Relaxed structures: Ba2Au4Ga3Sn

In Ba2Au4Ga3Sn, one Au atom in 12 (site 2 of 3) was replaced by Ni or In. All runs used one cell of 30 atoms, in which the atoms and the lattice relaxed.

Ba2Au4Ga3Sn (C222), relaxed in r2SCAN:
{"group": "C222", "cell": {"a": 6.7, "b": 6.721, "c": 10.528}, "sites": [["Au", "2a", 0, 0, 0], ["Au", "2b", 0, 0.5, 0], ["Au", "4k", 0.25, 0.25, 0.6381], ["Ba", "4k", 0.25, 0.25, 0.2449], ["Ga", "2c", 0, 0.5, 0.5], ["Ga", "4k", 0.25, 0.25, 0.887], ["Sn", "2d", 0, 0, 0.5]]}

Ba2Au4Ga3Sn (C222), relaxed in PBEsol:
{"group": "C222", "cell": {"a": 6.6, "b": 6.622, "c": 10.506}, "sites": [["Au", "2a", 0, 0, 0], ["Au", "2b", 0, 0.5, 0], ["Au", "4k", 0.25, 0.25, 0.6386], ["Ba", "4k", 0.25, 0.25, 0.2446], ["Ga", "2c", 0, 0.5, 0.5], ["Ga", "4k", 0.25, 0.25, 0.8848], ["Sn", "2d", 0, 0, 0.5]]}

Ba2Au4Ga3Sn (C222), relaxed in HSE06:
{"group": "C222", "cell": {"a": 6.737, "b": 6.752, "c": 10.521}, "sites": [["Au", "2a", 0, 0, 0], ["Au", "2b", 0, 0.5, 0], ["Au", "4k", 0.25, 0.25, 0.6387], ["Ba", "4k", 0.25, 0.25, 0.2465], ["Ga", "2c", 0, 0.5, 0.5], ["Ga", "4k", 0.25, 0.25, 0.8882], ["Sn", "2d", 0, 0, 0.5]]}

Ba2Au4Ga3Sn (C222), relaxed in HISS:
{"group": "C222", "cell": {"a": 6.705, "b": 6.719, "c": 10.532}, "sites": [["Au", "2a", 0, 0, 0], ["Au", "2b", 0, 0.5, 0], ["Au", "4k", 0.25, 0.25, 0.6388], ["Ba", "4k", 0.25, 0.25, 0.2471], ["Ga", "2c", 0, 0.5, 0.5], ["Ga", "4k", 0.25, 0.25, 0.8881], ["Sn", "2d", 0, 0, 0.5]]}

Ni substituting for Au (site 2 of 3) in Ba2Au4Ga3Sn (C222), 1 in 12, relaxed in r2SCAN:
{"group": "C222", "cell": {"a": 6.661, "b": 20.002, "c": 10.528}, "sites": [["Au", "2a", 0, 0, 0], ["Au", "4g", 0, 0.159, 0], ["Au", "4g", 0, 0.3369, 0], ["Au", "4k", 0.25, 0.25, 0.6446], ["Au", "8l", 0.248, 0.4165, 0.3602], ["Ba", "4k", 0.25, 0.25, 0.2394], ["Ba", "8l", 0.2469, 0.0838, 0.7545], ["Ga", "2c", 0, 0.5, 0.5], ["Ga", "4h", 0, 0.1683, 0.5], ["Ga", "4k", 0.25, 0.25, 0.8952], ["Ga", "8l", 0.2303, 0.4247, 0.1098], ["Ni", "2b", 0, 0.5, 0], ["Sn", "2d", 0, 0, 0.5], ["Sn", "4h", 0, 0.3319, 0.5]]}

Ni substituting for Au (site 2 of 3) in Ba2Au4Ga3Sn (C222), 1 in 12, relaxed in PBEsol:
{"group": "C222", "cell": {"a": 6.563, "b": 19.71, "c": 10.505}, "sites": [["Au", "2a", 0, 0, 0], ["Au", "4g", 0, 0.1587, 0], ["Au", "4g", 0, 0.3375, 0], ["Au", "4k", 0.25, 0.25, 0.6458], ["Au", "8l", 0.2486, 0.4162, 0.3602], ["Ba", "4k", 0.25, 0.25, 0.2388], ["Ba", "8l", 0.2472, 0.0838, 0.7547], ["Ga", "2c", 0, 0.5, 0.5], ["Ga", "4h", 0, 0.1681, 0.5], ["Ga", "4k", 0.25, 0.25, 0.894], ["Ga", "8l", 0.2308, 0.4249, 0.1131], ["Ni", "2b", 0, 0.5, 0], ["Sn", "2d", 0, 0, 0.5], ["Sn", "4h", 0, 0.3316, 0.5]]}

Ni substituting for Au (site 2 of 3) in Ba2Au4Ga3Sn (C222), 1 in 12, relaxed in HSE06:
{"group": "C222", "cell": {"a": 6.689, "b": 20.1, "c": 10.524}, "sites": [["Au", "2a", 0, 0, 0], ["Au", "4g", 0, 0.1598, 0], ["Au", "4g", 0, 0.3361, 0], ["Au", "4k", 0.25, 0.25, 0.644], ["Au", "8l", 0.2477, 0.4169, 0.3585], ["Ba", "4k", 0.25, 0.25, 0.2419], ["Ba", "8l", 0.2471, 0.0837, 0.7536], ["Ga", "2c", 0, 0.5, 0.5], ["Ga", "4h", 0, 0.168, 0.5], ["Ga", "4k", 0.25, 0.25, 0.8949], ["Ga", "8l", 0.2306, 0.4242, 0.1072], ["Ni", "2b", 0, 0.5, 0], ["Sn", "2d", 0, 0, 0.5], ["Sn", "4h", 0, 0.3324, 0.5]]}

Ni substituting for Au (site 2 of 3) in Ba2Au4Ga3Sn (C222), 1 in 12, relaxed in HISS:
{"group": "C222", "cell": {"a": 6.663, "b": 20.027, "c": 10.513}, "sites": [["Au", "2a", 0, 0, 0], ["Au", "4g", 0, 0.16, 0], ["Au", "4g", 0, 0.3361, 0], ["Au", "4k", 0.25, 0.25, 0.6437], ["Au", "8l", 0.2476, 0.4169, 0.3583], ["Ba", "4k", 0.25, 0.25, 0.2426], ["Ba", "8l", 0.247, 0.0837, 0.7531], ["Ga", "2c", 0, 0.5, 0.5], ["Ga", "4h", 0, 0.168, 0.5], ["Ga", "4k", 0.25, 0.25, 0.8948], ["Ga", "8l", 0.2306, 0.4241, 0.1065], ["Ni", "2b", 0, 0.5, 0], ["Sn", "2d", 0, 0, 0.5], ["Sn", "4h", 0, 0.3325, 0.5]]}

In substituting for Au (site 2 of 3) in Ba2Au4Ga3Sn (C222), 1 in 12, relaxed in r2SCAN:
{"group": "C222", "cell": {"a": 6.637, "b": 19.901, "c": 10.831}, "sites": [["Au", "2a", 0, 0, 0], ["Au", "4g", 0, 0.1632, 0], ["Au", "4g", 0, 0.339, 0], ["Au", "4k", 0.25, 0.25, 0.6473], ["Au", "8l", 0.2482, 0.0858, 0.3699], ["Ba", "4k", 0.25, 0.25, 0.2383], ["Ba", "8l", 0.2475, 0.4162, 0.7506], ["Ga", "2c", 0, 0.5, 0.5], ["Ga", "4h", 0, 0.1701, 0.5], ["Ga", "4k", 0.25, 0.25, 0.8926], ["Ga", "8l", 0.2375, 0.0831, 0.1286], ["In", "2b", 0, 0.5, 0], ["Sn", "2d", 0, 0, 0.5], ["Sn", "4h", 0, 0.3291, 0.5]]}

In substituting for Au (site 2 of 3) in Ba2Au4Ga3Sn (C222), 1 in 12, relaxed in PBEsol:
{"group": "C222", "cell": {"a": 6.564, "b": 19.64, "c": 10.761}, "sites": [["Au", "2a", 0, 0, 0], ["Au", "4g", 0, 0.1636, 0], ["Au", "4g", 0, 0.3388, 0], ["Au", "4k", 0.25, 0.25, 0.6475], ["Au", "8l", 0.2489, 0.0855, 0.3687], ["Ba", "4k", 0.25, 0.25, 0.2386], ["Ba", "8l", 0.2475, 0.4163, 0.7509], ["Ga", "2c", 0, 0.5, 0.5], ["Ga", "4h", 0, 0.1696, 0.5], ["Ga", "4k", 0.25, 0.25, 0.8907], ["Ga", "8l", 0.2372, 0.0836, 0.1294], ["In", "2b", 0, 0.5, 0], ["Sn", "2d", 0, 0, 0.5], ["Sn", "4h", 0, 0.3292, 0.5]]}

In substituting for Au (site 2 of 3) in Ba2Au4Ga3Sn (C222), 1 in 12, relaxed in HSE06:
{"group": "C222", "cell": {"a": 6.633, "b": 19.886, "c": 10.92}, "sites": [["Au", "2a", 0, 0, 0], ["Au", "4g", 0, 0.1623, 0], ["Au", "4g", 0, 0.3394, 0], ["Au", "4k", 0.25, 0.25, 0.6484], ["Au", "8l", 0.2478, 0.086, 0.3697], ["Ba", "4k", 0.25, 0.25, 0.2387], ["Ba", "8l", 0.2467, 0.4164, 0.7497], ["Ga", "2c", 0, 0.5, 0.5], ["Ga", "4h", 0, 0.1702, 0.5], ["Ga", "4k", 0.25, 0.25, 0.8937], ["Ga", "8l", 0.2371, 0.0826, 0.1296], ["In", "2b", 0, 0.5, 0], ["Sn", "2d", 0, 0, 0.5], ["Sn", "4h", 0, 0.3289, 0.5]]}

In substituting for Au (site 2 of 3) in Ba2Au4Ga3Sn (C222), 1 in 12, relaxed in HISS:
{"group": "C222", "cell": {"a": 6.603, "b": 19.805, "c": 10.914}, "sites": [["Au", "2a", 0, 0, 0], ["Au", "4g", 0, 0.1616, 0], ["Au", "4g", 0, 0.3393, 0], ["Au", "4k", 0.25, 0.25, 0.6485], ["Au", "8l", 0.2476, 0.0861, 0.3699], ["Ba", "4k", 0.25, 0.25, 0.2389], ["Ba", "8l", 0.2467, 0.4165, 0.7492], ["Ga", "2c", 0, 0.5, 0.5], ["Ga", "4h", 0, 0.1704, 0.5], ["Ga", "4k", 0.25, 0.25, 0.8941], ["Ga", "8l", 0.2385, 0.0822, 0.1298], ["In", "2b", 0, 0.5, 0], ["Sn", "2d", 0, 0, 0.5], ["Sn", "4h", 0, 0.3287, 0.5]]}
